Relaxed structures: Ag2H2OFI

In Ag2H2OFI, one F atom in 4 was replaced by S, Cl or Br. All runs used one cell of 28 atoms, in which the atoms and the lattice relaxed.

Ag2H2OFI (P21), relaxed in r2SCAN:
{"group": "P2_1", "cell": {"a": 4.744, "b": 7.826, "c": 6.182, "beta": 96.59}, "sites": [["Ag", "2a", 0.0052, 0.9551, 0.2845], ["Ag", "2a", 0.0907, 0.5788, 0.2984], ["F", "2a", 0.3045, 0.6081, 0.9795], ["H", "2a", 0.2828, 0.811, 0.9621], ["H", "2a", 0.4212, 0.9986, 0.9951], ["I", "2a", 0.3305, 0.2493, 0.4827], ["O", "2a", 0.239, 0.934, 0.9772]]}

Ag2H2OFI (P21), relaxed in r2SCAN+rVV10:
{"group": "P2_1", "cell": {"a": 4.642, "b": 7.847, "c": 6.07, "beta": 97.57}, "sites": [["Ag", "2a", 0.0086, 0.9484, 0.2876], ["Ag", "2a", 0.0983, 0.5821, 0.2996], ["F", "2a", 0.3067, 0.6116, 0.971], ["H", "2a", 0.2827, 0.8113, 0.9551], ["H", "2a", 0.4218, 0.9998, 0.9957], ["I", "2a", 0.338, 0.248, 0.4776], ["O", "2a", 0.2364, 0.9337, 0.9733]]}

S substituting for F in Ag2H2OFI (P21), 1 in 4, spin-polarized, relaxed in r2SCAN:
28
Lattice="4.6835 -0.1138 6.0257 -0.0661 7.9833 -0.0838 -5.3335 -0.024 6.3088" pbc="T T T"
Ag -0.026 0.91 1.542
Ag 0.144 3.777 1.704
I 1.525 6.124 2.987
I -1.645 2.186 3.328
Ag -0.234 7.921 4.174
Ag -0.014 4.319 4.415
H -3.911 2.835 5.807
S -4.003 0.728 5.9
H -2.391 7.515 5.947
O -3.986 3.797 6.02
H -3.054 4.154 6.046
O -1.468 7.166 6.037
F -1.576 4.643 6.135
H -1.542 6.174 6.124
F 1.027 0.736 6.193
H 1.198 2.276 6.162
O 1.08 3.263 6.227
O 3.008 7.213 6.203
H 2.131 7.679 6.188
H 1.964 3.718 6.295
F 3.205 4.632 6.256
H 2.907 6.239 6.328
Ag -0.464 0.401 7.966
Ag -0.393 3.627 7.957
I 0.821 6.064 9.034
I -2.224 2.071 9.326
Ag -1.042 4.493 10.53
Ag -1.166 7.468 10.549

S substituting for F in Ag2H2OFI (P21), 1 in 4, spin-polarized, relaxed in PBEsol:
28
Lattice="4.6217 -0.1012 6.0055 -0.0794 7.7688 -0.0599 -5.2434 0.0047 6.273" pbc="T T T"
Ag 0.121 0.718 1.599
Ag 0.262 3.56 1.71
I 1.524 6.016 3.013
I -1.573 2.13 3.281
Ag -0.28 7.679 4.2
Ag 0.035 4.161 4.367
S -3.987 0.761 5.782
H -3.866 2.759 5.758
H -2.432 7.431 5.907
O -3.93 3.742 5.994
H -2.97 4.103 6.01
O -1.494 7.062 6.032
F -1.571 4.58 6.082
H -1.564 6.043 6.099
F 1.03 0.731 6.206
H 1.162 2.195 6.16
O 1.052 3.211 6.21
O 2.981 7.033 6.248
H 2.089 7.517 6.243
H 1.962 3.674 6.289
F 3.167 4.503 6.273
H 2.893 6.033 6.353
Ag -0.331 3.559 7.943
Ag -0.529 0.395 7.964
I 0.791 5.961 9.005
I -2.24 2.114 9.24
Ag -1.001 4.388 10.485
Ag -1.241 7.319 10.518

Cl substituting for F in Ag2H2OFI (P21), 1 in 4, relaxed in r2SCAN:
28
Lattice="4.6662 0.0304 6.1092 0.0254 7.8874 0.0168 -5.3196 -0.0025 6.3977" pbc="T T T"
Ag -0.132 0.58 1.716
Ag 0.062 3.655 1.803
I 1.438 6.117 3.009
I -1.723 2.173 3.353
Ag -0.203 4.413 4.481
Ag -0.229 7.798 4.451
Cl -4.042 0.826 6.051
H 1.201 2.376 6.131
H -3.755 2.862 6.133
F 1.069 0.811 6.218
O 1.073 3.357 6.206
O -3.903 3.811 6.321
H 1.964 3.805 6.251
F 3.251 4.643 6.269
O 3.172 7.221 6.281
H -2.312 7.6 6.298
H 2.296 7.688 6.279
H -2.992 4.223 6.358
F -1.541 4.733 6.363
H -1.493 6.245 6.444
H 3.049 6.247 6.391
O -1.406 7.24 6.38
Ag -0.282 0.624 8.092
Ag -0.221 3.66 8.1
I 1.007 6.078 9.208
I -2.141 2.189 9.482
Ag -1.122 7.451 10.578
Ag -0.838 4.533 10.709

Cl substituting for F in Ag2H2OFI (P21), 1 in 4, relaxed in PBEsol:
28
Lattice="4.5923 0.0504 6.0619 0.0297 7.6624 0.04 -5.2835 0.0134 6.3849" pbc="T T T"
Ag -0.082 0.541 1.717
Ag 0.178 3.518 1.847
I 1.458 5.963 3.043
I -1.695 2.132 3.307
Ag -0.314 7.506 4.417
Ag -0.208 4.284 4.466
Cl -4.026 0.81 6.016
H 1.135 2.3 6.113
H -3.78 2.762 6.115
F 1.032 0.809 6.162
O 1.021 3.308 6.202
H 1.939 3.761 6.246
O -3.912 3.731 6.313
H -2.97 4.135 6.343
F 3.182 4.535 6.266
O 3.142 7.068 6.266
H -2.328 7.46 6.268
H 2.245 7.544 6.26
F -1.582 4.616 6.356
H -1.516 6.055 6.422
H 3.027 6.068 6.371
O -1.411 7.076 6.351
Ag -0.329 0.588 8.059
Ag -0.142 3.556 8.12
I 0.967 5.963 9.232
I -2.154 2.183 9.397
Ag -1.206 7.279 10.544
Ag -0.887 4.416 10.659

Cl substituting for F in Ag2H2OFI (P21), 1 in 4, relaxed in r2SCAN+rVV10:
28
Lattice="4.3219 0.087 5.8063 0.0823 7.9584 0.0438 -5.2325 -0.0192 6.3139" pbc="T T T"
Ag -0.05 0.572 1.693
Ag 0.014 3.563 1.797
I 1.41 6.067 2.842
I -1.78 2.056 3.278
Ag -0.692 4.722 4.274
Ag -0.255 7.658 4.39
H 0.916 2.507 5.697
O 0.735 3.478 5.8
Cl -3.923 0.834 5.911
F 0.99 0.944 5.863
H 1.614 3.949 5.886
H -3.721 2.87 5.995
O 3.019 7.299 6.017
H 2.181 7.834 5.983
F 2.88 4.758 6.054
H 2.821 6.335 6.15
O -3.942 3.801 6.202
H -3.068 4.287 6.289
F -1.709 4.909 6.378
O -1.272 7.367 6.441
H -2.149 7.8 6.351
H -1.466 6.388 6.527
Ag -0.309 3.647 7.854
Ag -0.027 0.754 7.966
I 0.986 6.028 8.985
I -2.265 2.137 9.182
Ag -1.202 7.466 10.22
Ag -1.207 4.593 10.335

Br substituting for F in Ag2H2OFI (P21), 1 in 4, relaxed in r2SCAN:
28
Lattice="4.751 0.063 6.1695 0.0728 7.9319 0.0218 -5.3393 -0.0308 6.4032" pbc="T T T"
Ag -0.201 0.53 1.722
Ag 0.183 3.634 1.792
I 1.488 6.207 3.088
I -1.661 2.253 3.37
Ag -0.159 0.085 4.478
Ag -0.004 4.329 4.502
Br -4.144 0.858 5.947
H -3.66 3.009 6.099
H 1.3 2.362 6.26
O 1.184 3.348 6.307
O -3.814 3.947 6.324
H -2.9 4.352 6.349
F -1.414 4.778 6.333
H -2.236 7.597 6.254
F 1.113 0.807 6.35
H 2.079 3.787 6.36
F 3.376 4.621 6.352
H -1.365 6.28 6.401
O 3.234 7.208 6.395
O -1.318 7.281 6.357
H 2.356 7.666 6.42
H 3.13 6.232 6.505
Ag -0.359 0.593 8.145
Ag -0.206 3.701 8.136
I 0.993 6.112 9.237
I -2.165 2.246 9.471
Ag -1.227 7.434 10.605
Ag -0.783 4.525 10.775

Br substituting for F in Ag2H2OFI (P21), 1 in 4, relaxed in PBEsol:
28
Lattice="4.7154 0.071 6.1368 0.0596 7.7403 0.0436 -5.2861 -0.004 6.3588" pbc="T T T"
Ag -0.09 0.52 1.704
Ag 0.307 3.523 1.824
I 1.496 6.062 3.12
I -1.601 2.213 3.315
Ag -0.173 0.072 4.419
Ag 0.051 4.166 4.491
Br -4.076 0.839 5.85
H -3.692 2.917 6.025
H -2.228 7.476 6.18
F 1.113 0.813 6.32
H 1.27 2.295 6.276
O 1.158 3.306 6.329
O -3.823 3.873 6.263
H -2.874 4.265 6.283
F -1.455 4.674 6.288
H -1.37 6.109 6.342
O -1.301 7.136 6.3
H 2.074 3.764 6.387
F 3.317 4.548 6.372
O 3.232 7.096 6.402
H 2.336 7.568 6.429
H 3.132 6.096 6.508
Ag -0.423 0.565 8.094
Ag -0.175 3.614 8.137
I 0.933 6.009 9.216
I -2.16 2.233 9.413
Ag -1.274 7.294 10.569
Ag -0.825 4.437 10.716

Br substituting for F in Ag2H2OFI (P21), 1 in 4, relaxed in r2SCAN+rVV10:
28
Lattice="4.4663 0.0586 5.9589 0.1237 7.9146 -0.027 -5.2333 -0.1053 6.3503" pbc="T T T"
Ag -0.376 0.473 1.721
Ag 0.262 3.394 1.751
I 1.422 6.198 2.842
I -1.77 2.228 3.355
Ag -0.173 4.484 4.328
Ag -0.327 7.724 4.381
Br -4.233 0.916 5.908
H 1.132 2.277 5.913
H -3.463 3.014 5.954
O 1.034 3.263 5.983
F 0.989 0.73 6.082
H 1.941 3.68 6.059
O 3.056 7.042 6.118
H 2.18 7.507 6.113
O -3.666 3.932 6.209
F 3.203 4.497 6.167
H -2.772 4.38 6.268
F -1.34 4.859 6.305
H 2.959 6.066 6.26
H -2.318 7.648 6.302
H -1.421 6.329 6.437
O -1.396 7.332 6.379
Ag -0.102 3.601 7.965
Ag -0.226 0.647 8.059
I 1.041 6.083 9.064
I -2.242 2.245 9.212
Ag -1.328 7.323 10.271
Ag -0.881 4.464 10.5
